Relaxed structures: AuBiTeSe

In AuBiTeSe, every Bi atom was replaced by In or Sb. Each began in the structure of AuBiTeSe, and the atoms and the lattice relaxed within its symmetry.

AuBiTeSe (R3m), unstable to distortion according to a learned potential, relaxed in r2SCAN (VASP):
{"group": "R3m", "cell": {"a": 4.277, "c": 20.018}, "sites": [["Au", "3a", 0, 0, 0.4985], ["Bi", "3a", 0, 0, 0.0053], ["Se", "3a", 0, 0, 0.7557], ["Te", "3a", 0, 0, 0.2405]]}

AuBiTeSe (R3m), unstable to distortion according to a learned potential, relaxed in PBEsol (VASP):
{"group": "R3m", "cell": {"a": 4.22, "c": 19.765}, "sites": [["Au", "3a", 0, 0, 0.5039], ["Bi", "3a", 0, 0, 0.9946], ["Se", "3a", 0, 0, 0.2411], ["Te", "3a", 0, 0, 0.7603]]}

AuBiTeSe (R3m), unstable to distortion according to a learned potential, relaxed in revPBE (SIESTA):
{"group": "R3m", "cell": {"a": 4.367, "c": 20.082}, "sites": [["Au", "3a", 0, 0, 0.5041], ["Bi", "3a", 0, 0, 0.9948], ["Se", "3a", 0, 0, 0.2415], ["Te", "3a", 0, 0, 0.7596]]}

AuInTeSe (R3m), unstable to distortion according to a learned potential, relaxed in r2SCAN (VASP):
{"group": "R3m", "cell": {"a": 4.121, "c": 20.014}, "sites": [["Au", "3a", 0, 0, 0.5006], ["In", "3a", 0, 0, 0.9934], ["Se", "3a", 0, 0, 0.2495], ["Te", "3a", 0, 0, 0.7566]]}

AuInTeSe (R3m), unstable to distortion according to a learned potential, relaxed in PBEsol (VASP):
{"group": "R3m", "cell": {"a": 4.076, "c": 19.802}, "sites": [["Au", "3a", 0, 0, 0.5025], ["In", "3a", 0, 0, 0.9935], ["Se", "3a", 0, 0, 0.246], ["Te", "3a", 0, 0, 0.7581]]}

AuInTeSe (R3m), unstable to distortion according to a learned potential, relaxed in revPBE (SIESTA):
{"group": "R3m", "cell": {"a": 4.221, "c": 20.338}, "sites": [["Au", "3a", 0, 0, 0.4984], ["In", "3a", 0, 0, 0.0068], ["Se", "3a", 0, 0, 0.7533], ["Te", "3a", 0, 0, 0.2414]]}

AuSbTeSe (R3m), unstable to distortion according to a learned potential, relaxed in PBEsol (VASP):
{"group": "R3m", "cell": {"a": 4.161, "c": 19.457}, "sites": [["Au", "3a", 0, 0, 0.5042], ["Sb", "3a", 0, 0, 0.9947], ["Se", "3a", 0, 0, 0.2436], ["Te", "3a", 0, 0, 0.7576]]}

AuSbTeSe (R3m), unstable to distortion according to a learned potential, relaxed in revPBE (SIESTA):
{"group": "R3m", "cell": {"a": 4.294, "c": 19.894}, "sites": [["Au", "3a", 0, 0, 0.5044], ["Sb", "3a", 0, 0, 0.9952], ["Se", "3a", 0, 0, 0.2434], ["Te", "3a", 0, 0, 0.757]]}

AuInTeSe (R3m), held on the lattice of AuBiTeSe, relaxed in r2SCAN (VASP):
{"group": "R3m", "cell": {"a": 4.278, "c": 20.013}, "sites": [["Au", "3a", 0, 0, 0.5068], ["In", "3a", 0, 0, 0.0089], ["Se", "3a", 0, 0, 0.7456], ["Te", "3a", 0, 0, 0.2388]]}

AuInTeSe (R3m), held on the lattice of AuBiTeSe, relaxed in PBEsol (VASP):
{"group": "R3m", "cell": {"a": 4.219, "c": 19.766}, "sites": [["Au", "3a", 0, 0, 0.499], ["In", "3a", 0, 0, 0.0074], ["Se", "3a", 0, 0, 0.754], ["Te", "3a", 0, 0, 0.2395]]}

AuInTeSe (R3m), held on the lattice of AuBiTeSe, relaxed in revPBE (SIESTA):
{"group": "R3m", "cell": {"a": 4.366, "c": 20.073}, "sites": [["Au", "3a", 0, 0, 0.5006], ["In", "3a", 0, 0, 0.9922], ["Se", "3a", 0, 0, 0.2461], ["Te", "3a", 0, 0, 0.7611]]}
